PbCd2MnS4 (Pm)

PbCd2MnS4 was modelled from MgCd2ZnS4 (Pm; itself made from CdS by substitution) by replacing Mg by Pb, then replacing Zn by Mn.

Our DFT code relaxed the cell in r2SCAN, with our DFT code's soft PAW datasets, plane waves to 500 eV, Gaussian smearing of 0.02 eV. That geometry also served for the hybrid HSE06 (our DFT code). A copy was also relaxed with PBEsol (our DFT code).

Computing times, on virtual CPUs of a shared Intel Xeon (Granite Rapids) server
Method | k-points | One run
r2SCAN (our DFT code) | 4×7×4 | 2.2 min on 6 CPUs
r2SCAN (VASP) | 4×7×4 | not given
PBEsol (our DFT code) | 4×7×4 | 2.5 min on 2 CPUs
LAK (VASP) | 4×7×4 | not given
HSE06 (our DFT code) | 2×4×2 | 4.4 min on 2 CPUs
One run is the wall time to compute the 8-atom cell from scratch, at fixed geometry with those k-points, plus any analysis of its bands, orbitals and charges, which differs between methods.

Spin-orbit coupling is left out of the properties listed below, though the crystal holds Pb. The formation energy's elemental references include antiferromagnetic fcc Mn and the S8 molecule. In r2SCAN, the valence edge lies off the points of symmetry and was only roughly located, which at times puts the hole mass 10% or more off. Bulk PbCd2MnS4 was computed with parallel spins. At its relaxed geometry under PBEsol, the lower of two antiparallel starts ends about 130 meV per magnetic atom lower, so the moment, gap and stability given are not the ground state's.

The crystal is monoclinic (Pm). Its primitive cell in extended XYZ format, in Å:
8
Lattice="0 -0.4301 6.8333 4.1402 0 0 0 7.4596 -0.0812" pbc="T T T"
Pb 2.07 6.168 3.413
S 0 2.004 5.763
S 2.07 1.476 2.438
S 2.07 5.728 6.233
S 0 4.587 2.545
Mn 0 2.324 3.337
Cd 2.07 0.834 6.767
Cd 0 4.78 -0.017

Mn has 4 S at 2.40 to 2.45 Å; Cd has 4 S at 2.51 to 2.61 Å; Pb has 4 S at 2.75 to 2.96 Å.

Property | r2SCAN | HSE06 | PBEsol
Band gap (eV) | 0.98 | 1.57 | 0.27
Formation energy (eV/atom) | −0.790 | n/a | −0.496
Spin moment per atom (μB) | 0.62 | 0.62 | 0.62
Volume per atom (Å³) | 26.36 | n/a | 25.44
Harmonic-mean electron mass (m_e) | 0.287 | n/a | n/a
Harmonic-mean hole mass (m_e) | 1.25 | n/a | n/a

In r2SCAN the valence edge is mainly S p.

At 0 K, the machine-learned potential MACE-MPA-0 finds almost no stiffness against one strain.